Relaxed structures: Fe2CoPtB2

One point defect at a time was put into Fe2CoPtB2: B vacancy; Co-on-Pt antisite. The perfect cell has 36 atoms. Its lattice was held, and the atoms relaxed.

Fe2CoPtB2 (Fmm2), spin-polarized, relaxed in PBEsol:
{"group": "Fmm2", "cell": {"a": 4.317, "b": 7.154, "c": 7.43}, "sites": [["B", "8b", 0.25, 0.25, 0.2564], ["Co", "4a", 0, 0, 0.3304], ["Fe", "8c", 0, 0.1692, 0.9982], ["Pt", "4a", 0, 0, 0.6604]]}

Fe2CoPtB2 (Fmm2), spin-polarized, relaxed in r2SCAN (doubtful):
{"group": "Fmm2", "cell": {"a": 4.33, "b": 7.232, "c": 7.58}, "sites": [["B", "8b", 0.25, 0.25, 0.2553], ["Co", "4a", 0, 0, 0.333], ["Fe", "8c", 0, 0.1681, 0.9969], ["Pt", "4a", 0, 0, 0.6626]]}

A neutral B vacancy in Fe2CoPtB2 (Fmm2), 36-atom cell, spin-polarized, relaxed in PBEsol:
{"group": "C2", "cell": {"a": 12.952, "b": 7.43, "c": 7.154, "beta": 90.0}, "sites": [["B", "2a", 0, 0.3263, 0], ["B", "2b", 0, 0.3256, 0.5], ["B", "2b", 0, 0.8296, 0.5], ["B", "4c", 0.1636, 0.3259, 0.5012], ["B", "4c", 0.1658, 0.8292, 0.5025], ["B", "4c", 0.168, 0.8281, 0.9995], ["B", "4c", 0.1683, 0.3272, 0.0015], ["Co", "4c", 0.0824, 0.2489, 0.7518], ["Co", "4c", 0.0856, 0.7554, 0.2549], ["Co", "4c", 0.2493, 0.2537, 0.256], ["Fe", "4c", 0.0825, 0.0814, 0.4193], ["Fe", "4c", 0.0827, 0.5873, 0.5826], ["Fe", "4c", 0.0828, 0.5885, 0.9196], ["Fe", "4c", 0.0838, 0.0832, 0.0831], ["Fe", "4c", 0.2496, 0.5862, 0.0807], ["Fe", "4c", 0.2498, 0.0849, 0.5819], ["Pt", "4c", 0.082, 0.9175, 0.7588], ["Pt", "4c", 0.0824, 0.425, 0.2488], ["Pt", "4c", 0.2483, 0.4233, 0.7483]]}

A neutral B vacancy in Fe2CoPtB2 (Fmm2), 36-atom cell, spin-polarized, relaxed in r2SCAN (doubtful):
{"group": "C2", "cell": {"a": 12.99, "b": 7.58, "c": 7.232, "beta": 90.0}, "sites": [["B", "2a", 0, 0.3268, 0], ["B", "2b", 0, 0.328, 0.5], ["B", "2b", 0, 0.8303, 0.5], ["B", "4c", 0.1613, 0.3278, 0.5018], ["B", "4c", 0.1646, 0.831, 0.5017], ["B", "4c", 0.1674, 0.3276, 0.0009], ["B", "4c", 0.1713, 0.8303, 0.997], ["Co", "4c", 0.0814, 0.2462, 0.7506], ["Co", "4c", 0.0861, 0.7531, 0.2547], ["Co", "4c", 0.2493, 0.2508, 0.257], ["Fe", "4c", 0.0823, 0.0825, 0.4177], ["Fe", "4c", 0.0827, 0.5884, 0.5829], ["Fe", "4c", 0.0829, 0.5937, 0.9171], ["Fe", "4c", 0.0836, 0.0798, 0.0847], ["Fe", "4c", 0.2494, 0.5872, 0.0824], ["Fe", "4c", 0.2499, 0.5865, 0.4177], ["Pt", "4c", 0.0826, 0.4227, 0.2469], ["Pt", "4c", 0.0832, 0.9158, 0.7573], ["Pt", "4c", 0.2476, 0.4206, 0.7487]]}

A neutral Co-on-Pt antisite in Fe2CoPtB2 (Fmm2), 36-atom cell, spin-polarized, relaxed in PBEsol:
{"group": "Amm2", "cell": {"a": 7.154, "b": 12.952, "c": 7.43}, "sites": [["B", "8f", 0.249, 0.2474, 0.09], ["B", "8f", 0.2512, 0.0824, 0.092], ["B", "8f", 0.2576, 0.0749, 0.583], ["Co", "2a", 0, 0, 0.6647], ["Co", "2b", 0.5, 0, 0.1772], ["Co", "2b", 0.5, 0, 0.4929], ["Co", "4d", 0, 0.166, 0.1654], ["Co", "4e", 0.5, 0.1595, 0.6569], ["Fe", "4c", 0.1725, 0, 0.3347], ["Fe", "4c", 0.3332, 0, 0.8283], ["Fe", "8f", 0.1702, 0.1664, 0.8288], ["Fe", "8f", 0.3327, 0.1648, 0.3357], ["Pt", "2a", 0, 0, 0.9936], ["Pt", "4d", 0, 0.1666, 0.4971], ["Pt", "4e", 0.5, 0.1667, 0.9944]]}

A neutral Co-on-Pt antisite in Fe2CoPtB2 (Fmm2), 36-atom cell, spin-polarized, relaxed in r2SCAN:
{"group": "Amm2", "cell": {"a": 7.232, "b": 12.99, "c": 7.58}, "sites": [["B", "8f", 0.2479, 0.2453, 0.5781], ["B", "8f", 0.2494, 0.0842, 0.5763], ["B", "8f", 0.2557, 0.0741, 0.0846], ["Co", "2a", 0, 0, 0.9974], ["Co", "2b", 0.5, 0, 0.173], ["Co", "2b", 0.5, 0, 0.4878], ["Co", "4d", 0, 0.1666, 0.4976], ["Co", "4e", 0.5, 0.1594, 0.0097], ["Fe", "4c", 0.171, 0, 0.3334], ["Fe", "4c", 0.3338, 0, 0.8396], ["Fe", "8f", 0.1684, 0.1665, 0.839], ["Fe", "8f", 0.3342, 0.1647, 0.3309], ["Pt", "2a", 0, 0, 0.6694], ["Pt", "4d", 0, 0.1664, 0.1677], ["Pt", "4e", 0.5, 0.1662, 0.6704]]}
